Relaxed structures: Tb2O3

Films of Tb2O3 with (0001) faces were cut to different thicknesses. Each has the bulk's composition, and bare surfaces. The in-plane lattice was held at the bulk's, and all atoms relaxed.

The (0001) surface of Tb2O3 (P-3m1), 5.8 Å film, spin-polarized, relaxed in PBEsol:
5
Lattice="3.6617 0 0 -1.8309 3.1712 0 0 0 17.0737" pbc="T T F"
O 0 2.114 6.475
Tb 1.831 1.057 7.122
O 0 0 8.537
Tb 0 2.114 9.952
O 1.831 1.057 10.598

The (0001) surface of Tb2O3 (P-3m1), 5.8 Å film, spin-polarized, relaxed in r2SCAN (doubtful: the cells may be in different spin or electronic states, so their differences needn't come from the stated change):
5
Lattice="3.6849 0 0 -1.8425 3.1912 0 0 0 17.0737" pbc="T T F"
O 0 2.127 6.459
Tb 1.842 1.064 7.103
O 0 0 8.537
Tb 0 2.127 9.97
O 1.842 1.064 10.615

The (0001) surface of Tb2O3 (P-3m1), 11.5 Å film, spin-polarized, relaxed in PBEsol:
10
Lattice="3.6617 0 0 -1.8309 3.1712 0 0 0 22.8385" pbc="T T F"
O 0 2.114 6.478
Tb 1.831 1.057 7.121
O 0 0 8.553
Tb 0 2.114 9.956
O 1.831 1.057 10.576
O 0 2.114 12.262
Tb 1.831 1.057 12.882
O 0 0 14.285
Tb 0 2.114 15.718
O 1.831 1.057 16.361

The (0001) surface of Tb2O3 (P-3m1), 11.5 Å film, spin-polarized, relaxed in r2SCAN (doubtful: the cells may be in different spin or electronic states, so their differences needn't come from the stated change):
10
Lattice="3.6849 0 0 -1.8425 3.1912 0 0 0 22.8385" pbc="T T F"
O 0 2.127 6.436
Tb 1.842 1.064 7.075
O 0 0 8.529
Tb 0 2.127 9.938
O 1.842 1.064 10.562
O 0 2.127 12.277
Tb 1.842 1.064 12.9
O 0 0 14.309
Tb 0 2.127 15.764
O 1.842 1.064 16.403

The (0001) surface of Tb2O3 (P-3m1), 17.3 Å film, spin-polarized, relaxed in PBEsol:
15
Lattice="3.6617 0 0 -1.8309 3.1712 0 0 0 28.6033" pbc="T T F"
O 0 2.114 6.478
Tb 1.831 1.057 7.121
O 0 0 8.554
Tb 0 2.114 9.956
O 1.831 1.057 10.577
O 0 2.114 12.266
Tb 1.831 1.057 12.881
O 0 0 14.302
Tb 0 2.114 15.722
O 1.831 1.057 16.338
O 0 2.114 18.026
Tb 1.831 1.057 18.647
O 0 0 20.05
Tb 0 2.114 21.483
O 1.831 1.057 22.125
